Relaxed structures: Hf3N4

In Hf3N4, one N atom in 16 was replaced by F or As. All runs used one cell of 28 atoms, in which the atoms and the lattice relaxed.

Hf3N4 (I-43d), relaxed in r2SCAN+SOC:
{"group": "I-43d", "cell": {"a": 6.706}, "sites": [["Hf", "12b", 0, 0.25, 0.875], ["N", "16c", 0.0646, 0.4354, 0.5646]]}

Hf3N4 (I-43d), relaxed in HSE12+SOC:
{"group": "I-43d", "cell": {"a": 6.687}, "sites": [["Hf", "12b", 0, 0.25, 0.875], ["N", "16c", 0.0658, 0.4342, 0.5658]]}

F substituting for N in Hf3N4 (I-43d), 1 in 16, relaxed in r2SCAN:
{"group": "R3", "cell": {"a": 9.405, "c": 12.057}, "sites": [["F", "3a", 0, 0, 0.7187], ["Hf", "9b", 0.1585, 0.7186, 0.4679], ["Hf", "9b", 0.168, 0.4525, 0.7067], ["Hf", "9b", 0.1698, 0.4459, 0.201], ["Hf", "9b", 0.1761, 0.7167, 0.9583], ["N", "3a", 0, 0, 0.1892], ["N", "3a", 0, 0, 0.435], ["N", "3a", 0, 0, 0.9429], ["N", "9b", 0.0414, 0.4568, 0.0176], ["N", "9b", 0.0451, 0.4592, 0.5183], ["N", "9b", 0.0459, 0.5931, 0.7656], ["N", "9b", 0.0615, 0.5897, 0.2692]]}

F substituting for N in Hf3N4 (I-43d), 1 in 16, relaxed in PBEsol:
{"group": "R3", "cell": {"a": 9.365, "c": 11.791}, "sites": [["F", "3a", 0, 0, 0.7103], ["Hf", "9b", 0.1585, 0.7147, 0.4664], ["Hf", "9b", 0.1636, 0.447, 0.1997], ["Hf", "9b", 0.1671, 0.4551, 0.7067], ["Hf", "9b", 0.1699, 0.7106, 0.9572], ["N", "3a", 0, 0, 0.1831], ["N", "3a", 0, 0, 0.4317], ["N", "3a", 0, 0, 0.9344], ["N", "9b", 0.0438, 0.4515, 0.0203], ["N", "9b", 0.0474, 0.4548, 0.5208], ["N", "9b", 0.0489, 0.5979, 0.7693], ["N", "9b", 0.0616, 0.5975, 0.2731]]}

F substituting for N in Hf3N4 (I-43d), 1 in 16, relaxed in HSE06:
{"group": "R3", "cell": {"a": 9.395, "c": 11.999}, "sites": [["F", "3a", 0, 0, 0.7184], ["Hf", "9b", 0.1587, 0.7178, 0.4679], ["Hf", "9b", 0.1679, 0.4533, 0.7069], ["Hf", "9b", 0.1688, 0.4464, 0.2006], ["Hf", "9b", 0.1749, 0.715, 0.9581], ["N", "3a", 0, 0, 0.1868], ["N", "3a", 0, 0, 0.4319], ["N", "3a", 0, 0, 0.941], ["N", "9b", 0.0417, 0.4553, 0.0183], ["N", "9b", 0.0458, 0.4582, 0.519], ["N", "9b", 0.0463, 0.5944, 0.7665], ["N", "9b", 0.0618, 0.5915, 0.2701]]}

As substituting for N in Hf3N4 (I-43d), 1 in 16, relaxed in r2SCAN (doubtful):
{"group": "R3", "cell": {"a": 10.031, "c": 11.594}, "sites": [["As", "3a", 0, 0, 0.684], ["Hf", "9b", 0.1199, 0.6851, 0.4583], ["Hf", "9b", 0.144, 0.451, 0.205], ["Hf", "9b", 0.1616, 0.475, 0.7047], ["Hf", "9b", 0.1813, 0.7047, 0.9635], ["N", "3a", 0, 0, 0.1831], ["N", "3a", 0, 0, 0.4313], ["N", "3a", 0, 0, 0.9505], ["N", "9b", 0.0122, 0.4555, 0.5217], ["N", "9b", 0.0134, 0.5483, 0.272], ["N", "9b", 0.0226, 0.566, 0.7713], ["N", "9b", 0.0391, 0.4718, 0.0207]]}

As substituting for N in Hf3N4 (I-43d), 1 in 16, relaxed in PBEsol (doubtful: this method may have relaxed the cell to another structure than the given one):
{"group": "R3", "cell": {"a": 9.514, "c": 11.876}, "sites": [["As", "3a", 0, 0, 0.6723], ["Hf", "9b", 0.1497, 0.7085, 0.4661], ["Hf", "9b", 0.1571, 0.442, 0.2009], ["Hf", "9b", 0.1717, 0.4585, 0.7077], ["Hf", "9b", 0.1746, 0.713, 0.9604], ["N", "3a", 0, 0, 0.1838], ["N", "3a", 0, 0, 0.4276], ["N", "3a", 0, 0, 0.9399], ["N", "9b", 0.0401, 0.59, 0.2751], ["N", "9b", 0.0408, 0.4522, 0.5224], ["N", "9b", 0.0487, 0.5933, 0.7717], ["N", "9b", 0.0494, 0.4564, 0.0212]]}

As substituting for N in Hf3N4 (I-43d), 1 in 16, relaxed in r2SCAN+SOC:
{"group": "R3", "cell": {"a": 10.038, "c": 11.575}, "sites": [["As", "3a", 0, 0, 0.6841], ["Hf", "9b", 0.1194, 0.6846, 0.4581], ["Hf", "9b", 0.1436, 0.4512, 0.2049], ["Hf", "9b", 0.1613, 0.4754, 0.7045], ["Hf", "9b", 0.1811, 0.7041, 0.9635], ["N", "3a", 0, 0, 0.183], ["N", "3a", 0, 0, 0.431], ["N", "3a", 0, 0, 0.9506], ["N", "9b", 0.0116, 0.4555, 0.5218], ["N", "9b", 0.0127, 0.5475, 0.2721], ["N", "9b", 0.0218, 0.5653, 0.7714], ["N", "9b", 0.0385, 0.4719, 0.0208]]}

As substituting for N in Hf3N4 (I-43d), 1 in 16, relaxed in HSE06 (doubtful: this method may have relaxed the cell to another structure than the given one):
{"group": "R3", "cell": {"a": 9.688, "c": 11.908}, "sites": [["As", "3a", 0, 0, 0.6787], ["Hf", "9b", 0.1383, 0.7019, 0.463], ["Hf", "9b", 0.1551, 0.4442, 0.2039], ["Hf", "9b", 0.1707, 0.4631, 0.7072], ["Hf", "9b", 0.1813, 0.7157, 0.9621], ["N", "3a", 0, 0, 0.1873], ["N", "3a", 0, 0, 0.4328], ["N", "3a", 0, 0, 0.9476], ["N", "9b", 0.0297, 0.4544, 0.5207], ["N", "9b", 0.0324, 0.5735, 0.272], ["N", "9b", 0.0409, 0.5829, 0.7694], ["N", "9b", 0.0479, 0.4656, 0.0196]]}

As substituting for N in Hf3N4 (I-43d), 1 in 16, relaxed in HSE12+SOC:
{"group": "R3", "cell": {"a": 9.962, "c": 11.597}, "sites": [["As", "3a", 0, 0, 0.6824], ["Hf", "9b", 0.1224, 0.6867, 0.4589], ["Hf", "9b", 0.1448, 0.45, 0.2043], ["Hf", "9b", 0.1628, 0.4734, 0.7047], ["Hf", "9b", 0.1807, 0.7056, 0.963], ["N", "3a", 0, 0, 0.1835], ["N", "3a", 0, 0, 0.431], ["N", "3a", 0, 0, 0.9492], ["N", "9b", 0.0147, 0.4552, 0.5219], ["N", "9b", 0.0165, 0.5528, 0.2725], ["N", "9b", 0.0257, 0.5685, 0.7715], ["N", "9b", 0.0408, 0.4704, 0.0211]]}
